Relaxed structures: Al4TeSe2S

Biaxial strain was applied to Al4TeSe2S in the (0001) plane. Positive strain is tensile. Indices refer to the conventional cell of the ordered crystal (P3m1). The atoms and the rest of the lattice relaxed, so that the only stress is the imposed one.

Al4TeSe2S (P3m1), -1.5% biaxial strain in the (0001) plane, relaxed in PBE+D3(BJ) (VASP):
{"group": "P3m1", "cell": {"a": 3.714, "c": 16.438}, "sites": [["Al", "1a", 0, 0, 0.4087], ["Al", "1a", 0, 0, 0.5643], ["Al", "1b", "1/3", "2/3", 0.0844], ["Al", "1b", "1/3", "2/3", 0.9286], ["S", "1b", "1/3", "2/3", 0.3485], ["Se", "1c", "2/3", "1/3", 0.1561], ["Se", "1c", "2/3", "1/3", 0.8566], ["Te", "1b", "1/3", "2/3", 0.6529]]}

Al4TeSe2S (P3m1), -0.75% biaxial strain in the (0001) plane, relaxed in PBE+D3(BJ) (VASP):
{"group": "P3m1", "cell": {"a": 3.742, "c": 16.372}, "sites": [["Al", "1a", 0, 0, 0.4083], ["Al", "1a", 0, 0, 0.5645], ["Al", "1b", "1/3", "2/3", 0.0848], ["Al", "1b", "1/3", "2/3", 0.9284], ["S", "1b", "1/3", "2/3", 0.3487], ["Se", "1c", "2/3", "1/3", 0.1559], ["Se", "1c", "2/3", "1/3", 0.8569], ["Te", "1b", "1/3", "2/3", 0.6526]]}

Al4TeSe2S (P3m1), +0.75% biaxial strain in the (0001) plane, relaxed in PBE+D3(BJ) (VASP):
{"group": "P3m1", "cell": {"a": 3.799, "c": 16.233}, "sites": [["Al", "1a", 0, 0, 0.4075], ["Al", "1a", 0, 0, 0.5649], ["Al", "1b", "1/3", "2/3", 0.0855], ["Al", "1b", "1/3", "2/3", 0.9278], ["S", "1b", "1/3", "2/3", 0.3492], ["Se", "1c", "2/3", "1/3", 0.1556], ["Se", "1c", "2/3", "1/3", 0.8574], ["Te", "1b", "1/3", "2/3", 0.6521]]}

Al4TeSe2S (P3m1), +1.5% biaxial strain in the (0001) plane, relaxed in PBE+D3(BJ) (VASP):
{"group": "P3m1", "cell": {"a": 3.827, "c": 16.16}, "sites": [["Al", "1a", 0, 0, 0.407], ["Al", "1a", 0, 0, 0.5651], ["Al", "1b", "1/3", "2/3", 0.0859], ["Al", "1b", "1/3", "2/3", 0.9276], ["S", "1b", "1/3", "2/3", 0.3494], ["Se", "1c", "2/3", "1/3", 0.1554], ["Se", "1c", "2/3", "1/3", 0.8577], ["Te", "1b", "1/3", "2/3", 0.6519]]}

Al4TeSe2S (P3m1), +1.5% biaxial strain in the (0001) plane, other dimensions held, relaxed in PBE+D3(BJ) (VASP):
{"group": "P3m1", "cell": {"a": 3.827, "c": 16.283}, "sites": [["Al", "1a", 0, 0, 0.4077], ["Al", "1a", 0, 0, 0.5648], ["Al", "1b", "1/3", "2/3", 0.0853], ["Al", "1b", "1/3", "2/3", 0.9279], ["S", "1b", "1/3", "2/3", 0.3504], ["Se", "1c", "2/3", "1/3", 0.1544], ["Se", "1c", "2/3", "1/3", 0.8585], ["Te", "1b", "1/3", "2/3", 0.651]]}
